Computed properties of Na2LaYS4 (P2/m)

This crystal was built from Na2LaYSe4 (P2/m) by replacing Se by S.

How was it computed?
VASP relaxed the cell in HSE06, with PBE PAW potentials (Na_pv, S, Y_sv, La), a 450 eV cutoff, Gaussian smearing of 0.02 eV, 25% exact exchange screened at 0.2 1/Å, and energies, forces and stresses corrected to twice the k-points along each axis by r2SCAN's change. A copy was also relaxed with r2SCAN (VASP) and the machine-learned potential SevenNet-0.

Computing times, on virtual CPUs of a shared AMD EPYC server
Method | k-points | One run
HSE06 (VASP) | 2×4×2 | not given
r2SCAN (VASP) | 4×6×4 | not given
SCAN (VASP) | 4×6×4 | not given
TASK (GPAW) | 4×6×4 | 29 min on 4 CPUs
TPSSh (VASP) | 2×3×2 | not given
SevenNet-0 | n/a | under 1 s on 1 CPU
One run is the wall time to compute the 8-atom cell from scratch, at fixed geometry with those k-points, plus any analysis of its bands, orbitals and charges, which differs between methods. Semilocal runs correct the energies, forces and stresses of HSE06 (VASP) for a coarse k-mesh, and a single run's time leaves them out.

The formation energy's elemental references include the S8 molecule. The HSE06 k-mesh is coarse, which can put its gap about 0.05 eV off.

Where are the atoms?
The crystal is monoclinic (P2/m). Its primitive cell in JSON:
{"lattice_angstrom": [[7.0882, 0.0, -0.0015], [0.0, 4.0886, 0.0], [-2.362, 0.0, 6.6459]], "species": ["Na", "Na", "S", "S", "S", "S", "Y", "La"], "fractional": [[0.0, 0.0, 0.0], [0.5, 0.5, 0.0], [0.2561, 0.0, 0.7327], [0.7439, 0.0, 0.2673], [0.2677, 0.5, 0.2718], [0.7323, 0.5, 0.7282], [0.5, 0.0, 0.5], [0.0, 0.5, 0.5]]}

What does the calculation predict?
Property | HSE06 | r2SCAN | SevenNet-0
Band gap (eV) | 3.33 | 2.78 | n/a
Formation energy (eV/atom) | −2.031 | −2.146 | −1.851
Volume per atom (Å³) | 24.07 | 24.00 | 24.48
Bulk modulus (GPa) | n/a | n/a | 42

In HSE06 the gap is nearly direct; the valence edge is mainly S p; the conduction edge is mainly Y d and La d.

What is known of its stability?
At 0 K, SevenNet-0 finds no imaginary vibration in a supercell of 16 atoms.